Relaxed structures: Au2In3Sn

Films of Au2In3Sn with (10-11) faces were cut to different thicknesses. Each has the bulk's composition, and bare surfaces. Indices refer to the conventional cell of the ordered crystal (R-3m). On the cubic axes of the simpler crystal in which In and Sn aren't told apart, (10-11) is of the type {533}. The in-plane lattice was held at the bulk's, and all atoms relaxed.

Au2In3Sn (R-3m), relaxed in PBEsol:
{"group": "R-3m", "cell": {"a": 4.643, "c": 45.581}, "sites": [["Au", "6c", 0, 0, 0.1253], ["Au", "6c", 0, 0, 0.3757], ["In", "6c", 0, 0, 0.1872], ["In", "6c", 0, 0, 0.3134], ["In", "6c", 0, 0, 0.4388], ["Sn", "6c", 0, 0, 0.0628]]}

The (10-11) surface of Au2In3Sn (R-3m), 4.0 Å film, relaxed in PBEsol:
12
Lattice="4.6434 0 0 -2.3217 15.2526 0 0 0 16.5155" pbc="T T F"
In 2.322 10.105 6.627
In 2.322 4.694 6.956
Au 2.322 7.431 7.234
In 0 0.806 7.614
Sn 0 11.909 8.002
Au 0 3.653 8.125
Au 0 14.703 8.39
Sn 0 6.447 8.513
In 2.322 2.297 8.901
Au 2.322 10.925 9.281
In 2.322 13.662 9.56
In 2.322 8.251 9.888

The (10-11) surface of Au2In3Sn (R-3m), 8.0 Å film, relaxed in PBEsol:
24
Lattice="4.6434 0 0 -2.3217 15.2526 0 0 0 20.5212" pbc="T T F"
In 2.322 4.377 6.517
In 2.322 9.965 6.987
Au 2.322 7.204 7.114
In 0 0.579 7.579
Au 0 3.394 7.856
Sn 0 6.243 8.039
Sn 0 11.931 8.168
Au 0 14.695 8.724
In 2.322 2.328 9.059
Au 2.322 10.973 9.684
In 2.322 8.069 9.766
In 2.322 13.721 9.973
In 0 4.282 10.548
Au 0 7.03 10.838
In 0 9.933 10.755
In 2.322 0.422 11.462
Au 2.322 3.307 11.797
Sn 2.322 6.072 12.353
Sn 2.322 11.759 12.483
Au 2.322 14.609 12.665
In 0 2.171 12.942
Au 0 10.799 13.407
In 0 8.038 13.534
In 0 13.625 14.004

The (10-11) surface of Au2In3Sn (R-3m), 12.0 Å film, relaxed in PBEsol:
36
Lattice="4.6434 0 0 -2.3217 15.2526 0 0 0 24.5269" pbc="T T F"
In 2.322 4.485 6.523
In 2.322 10.066 6.979
Au 2.322 7.302 7.078
In 0 0.619 7.513
Au 0 3.447 7.775
Sn 0 6.323 8.005
Sn 0 11.944 8.313
Au 0 14.734 8.704
In 2.322 2.328 8.985
In 2.322 8.19 9.697
Au 2.322 11.012 9.781
In 2.322 13.799 9.981
In 0 4.141 10.472
Au 0 7.003 10.788
In 0 9.914 10.984
In 2.322 0.321 11.459
Au 2.322 3.122 11.77
Sn 2.322 5.922 12.015
Sn 2.322 11.727 12.512
Au 2.322 14.527 12.757
In 0 2.076 13.068
In 0 7.735 13.543
Au 0 10.646 13.739
In 0 13.508 14.055
In 2.322 3.851 14.546
Au 2.322 6.637 14.746
In 2.322 9.459 14.83
In 0 0.068 15.542
Au 0 2.915 15.823
Sn 0 5.705 16.214
Sn 0 11.326 16.522
Au 0 14.202 16.752
In 2.322 1.777 17.014
Au 2.322 10.348 17.449
In 2.322 7.583 17.548
In 2.322 13.164 18.004
